Computed properties of Cs2PdI2F4 (C2/m)

The starting structure is that of Cs2PdI2Br4 (C2/m), with Br replaced by F.

PBE: plane-wave DFT (GPAW), gave the structure
HSE06@PBE: hybrid DFT (GPAW), at the PBE geometry

Computing times, on virtual CPUs of a shared server
Method | k-points | One run
PBE (GPAW) | 5×5×5 | 3.4 min on 6 CPUs
HSE06@PBE (GPAW) | 3×3×3 | 4.3 min on 4 CPUs
One run is the wall time to compute the 9-atom cell from scratch, at fixed geometry with those k-points, plus any analysis of its bands, orbitals and charges, which differs between methods.

Spin-orbit coupling is left out of the properties listed below, though the crystal holds I. The formation energy's elemental references include the I2 molecule. A review of the runs doubts the band gap and volume per atom, as the cell may not be fully relaxed.

Method | Band gap (eV) | Formation energy (eV/atom) | Volume per atom (Å³)
PBE | 0.63 | −1.714 | 32.03
HSE06@PBE | 1.30 | n/a | n/a

In PBE the gap is nearly direct; the valence edge is mainly Pd d and I p; the conduction edge is mainly I p. The machine-learned potential SevenNet-l3i5 has no result, as it relaxes the parent to another structure.

The crystal is monoclinic (C2/m). Its primitive cell in POSCAR format:
Cs2PdI2F4
1.0
-3.6887 5.6326 4.457
3.6887 5.6326 4.457
0 -2.4264 -8.8578
F Pd I Cs
4 1 2 2
Direct
0.2388 0.8522 0.2013
0.7612 0.1478 0.7987
0.8522 0.2388 0.2013
0.1478 0.7612 0.7987
0 0 0
0.3322 0.3322 0.3096
0.6678 0.6678 0.6904
0.7396 0.7396 0.3183
0.2604 0.2604 0.6817

Cs has 4 F at 3.01 to 3.04 Å; Pd has 4 F at 1.98 and 2 I at 3.00 Å.